Relaxed structures: MgCd2S3

Films of MgCd2S3 with (10-10) faces were cut to different thicknesses. Each has the bulk's composition, and bare surfaces. Indices refer to the conventional cell of the ordered crystal (P-3m1). On the cubic axes of the simpler crystal in which Mg and Cd aren't told apart, (10-10) is of the type {211}. The in-plane lattice was held at the bulk's, and all atoms relaxed.

MgCd2S3 (P-3m1), relaxed in HSE06 (VASP):
{"group": "P-3m1", "cell": {"a": 3.798, "c": 9.32}, "sites": [["Cd", "2d", "1/3", "2/3", 0.3286], ["Mg", "1a", 0, 0, 0], ["S", "1b", 0, 0, 0.5], ["S", "2d", "1/3", "2/3", 0.8445]]}

The (10-10) surface of MgCd2S3 (P-3m1), 6.5 Å film, relaxed in HSE06 (VASP):
12
Lattice="3.7982 0 0 0 9.3198 0 0 0 18.4393" pbc="T T F"
S 0 7.583 6.611
Cd 0 3.2 6.916
Mg 1.899 8.795 7.546
S 1.899 4.529 7.648
S 0 1.17 8.272
Cd 0 6.429 8.754
Cd 1.899 2.891 9.685
S 1.899 8.15 10.168
S 0 4.79 10.792
Mg 0 0.525 10.893
Cd 1.899 6.12 11.524
S 1.899 1.737 11.829

The (10-10) surface of MgCd2S3 (P-3m1), 6.5 Å film, relaxed in PBEsol (Quantum ESPRESSO):
12
Lattice="3.7754 0 0 0 9.2412 0 0 0 18.4393" pbc="T T F"
S 0 7.452 6.627
Cd 0 3.176 6.949
Mg 1.888 8.694 7.548
S 1.888 4.529 7.651
S 0 1.131 8.265
Cd 0 6.368 8.798
Cd 1.888 2.873 9.642
S 1.888 8.11 10.175
S 0 4.712 10.788
Mg 0 0.548 10.891
Cd 1.888 6.065 11.49
S 1.888 1.789 11.812

The (10-10) surface of MgCd2S3 (P-3m1), 6.5 Å film, relaxed in r2SCAN (VASP):
12
Lattice="3.8005 0 0 0 9.3277 0 0 0 18.4393" pbc="T T F"
S 0 7.603 6.604
Cd 0 3.209 6.925
Mg 1.9 8.811 7.548
S 1.9 4.557 7.645
S 0 1.181 8.287
Cd 0 6.42 8.74
Cd 1.9 2.908 9.699
S 1.9 8.147 10.152
S 0 4.771 10.794
Mg 0 0.517 10.891
Cd 1.9 6.118 11.514
S 1.9 1.725 11.835

The (10-10) surface of MgCd2S3 (P-3m1), 9.8 Å film, relaxed in HSE06 (VASP):
18
Lattice="3.7982 0 0 0 9.3198 0 0 0 21.7029" pbc="T T F"
S 0 7.751 6.574
Cd 0 3.136 6.901
S 1.899 4.583 7.393
Mg 1.899 8.849 7.593
S 0 1.276 8.492
Cd 0 6.356 8.622
Cd 1.899 3.093 9.675
S 1.899 7.825 9.979
Mg 0 0 10.851
S 0 4.66 10.851
S 1.899 1.495 11.724
Cd 1.899 6.227 12.028
Cd 0 2.963 13.081
S 0 8.043 13.211
Mg 1.899 0.471 14.11
S 1.899 4.737 14.31
Cd 0 6.183 14.802
S 0 1.569 15.129

The (10-10) surface of MgCd2S3 (P-3m1), 9.8 Å film, relaxed in PBEsol (Quantum ESPRESSO):
18
Lattice="3.7754 0 0 0 9.2412 0 0 0 21.7029" pbc="T T F"
S 0 7.618 6.6
Cd 0 3.121 6.952
S 1.888 4.583 7.413
Mg 1.888 8.761 7.604
S 0 1.232 8.49
Cd 0 6.286 8.678
Cd 1.888 3.077 9.654
S 1.888 7.737 10.004
Mg 0 0 10.851
S 0 4.621 10.851
S 1.888 1.505 11.699
Cd 1.888 6.164 12.049
Cd 0 2.955 13.025
S 0 8.009 13.213
Mg 1.888 0.481 14.099
S 1.888 4.658 14.29
Cd 0 6.12 14.751
S 0 1.623 15.103

The (10-10) surface of MgCd2S3 (P-3m1), 9.8 Å film, relaxed in r2SCAN (VASP):
18
Lattice="3.8005 0 0 0 9.3277 0 0 0 21.7029" pbc="T T F"
S 0 7.781 6.566
Cd 0 3.155 6.909
S 1.9 4.617 7.391
Mg 1.9 8.871 7.594
S 0 1.295 8.506
Cd 0 6.359 8.608
Cd 1.9 3.099 9.681
S 1.9 7.835 9.965
Mg 0 0 10.851
S 0 4.664 10.851
S 1.9 1.493 11.738
Cd 1.9 6.229 12.022
Cd 0 2.968 13.095
S 0 8.032 13.197
Mg 1.9 0.457 14.109
S 1.9 4.711 14.312
Cd 0 6.172 14.794
S 0 1.547 15.137

The (10-10) surface of MgCd2S3 (P-3m1), 13.1 Å film, relaxed in HSE06 (VASP):
24
Lattice="3.7982 0 0 0 9.3198 0 0 0 24.9665" pbc="T T F"
S 0 8.625 6.222
S 1.899 5.146 6.759
Cd 0 3.666 7.214
Mg 1.899 0.063 7.476
Cd 0 6.806 7.874
S 0 1.698 8.683
S 1.899 7.935 9.672
Cd 1.899 3.074 10.031
S 0 4.669 10.836
Mg 0 9.281 10.811
Cd 1.899 6.275 11.837
S 1.899 1.397 11.994
S 0 7.922 12.973
Cd 0 3.044 13.13
S 1.899 4.651 14.131
Mg 1.899 0.038 14.155
Cd 0 6.246 14.936
S 0 1.384 15.294
S 1.899 7.622 16.284
Cd 1.899 2.514 17.093
Mg 0 9.257 17.491
Cd 1.899 5.654 17.753
S 0 4.174 18.208
S 1.899 0.694 18.745

The (10-10) surface of MgCd2S3 (P-3m1), 13.1 Å film, relaxed in PBEsol (Quantum ESPRESSO):
24
Lattice="3.7754 0 0 0 9.2412 0 0 0 24.9665" pbc="T T F"
S 0 8.516 6.213
S 1.888 5.158 6.822
Mg 1.888 0.083 7.452
Cd 0 3.745 7.453
Cd 0 6.789 7.956
S 0 1.637 8.7
S 1.888 7.85 9.696
Cd 1.888 3.028 10.039
S 0 4.613 10.85
Mg 0 9.229 10.816
Cd 1.888 6.223 11.839
S 1.888 1.395 12.01
S 0 7.846 12.956
Cd 0 3.019 13.128
S 1.888 4.628 14.117
Mg 1.888 0.012 14.15
Cd 0 6.213 14.928
S 0 1.391 15.27
S 1.888 7.604 16.266
Cd 1.888 2.452 17.01
Cd 1.888 5.497 17.513
Mg 0 9.158 17.515
S 0 4.083 18.144
S 1.888 0.725 18.754

The (10-10) surface of MgCd2S3 (P-3m1), 13.1 Å film, relaxed in r2SCAN (VASP):
24
Lattice="3.8005 0 0 0 9.3277 0 0 0 24.9665" pbc="T T F"
S 0 8.608 6.226
S 1.9 5.166 6.785
Cd 0 3.69 7.262
Mg 1.9 0.061 7.465
Cd 0 6.811 7.918
S 0 1.683 8.688
S 1.9 7.954 9.677
Cd 1.9 3.086 10.015
S 0 4.688 10.818
Mg 0 9.3 10.817
Cd 1.9 6.283 11.834
S 1.9 1.411 11.997
S 0 7.917 12.969
Cd 0 3.045 13.133
Mg 1.9 0.028 14.149
S 1.9 4.639 14.148
Cd 0 6.242 14.951
S 0 1.374 15.29
S 1.9 7.645 16.279
Cd 1.9 2.516 17.048
Mg 0 9.267 17.502
Cd 1.9 5.638 17.704
S 0 4.162 18.182
S 1.9 0.72 18.741
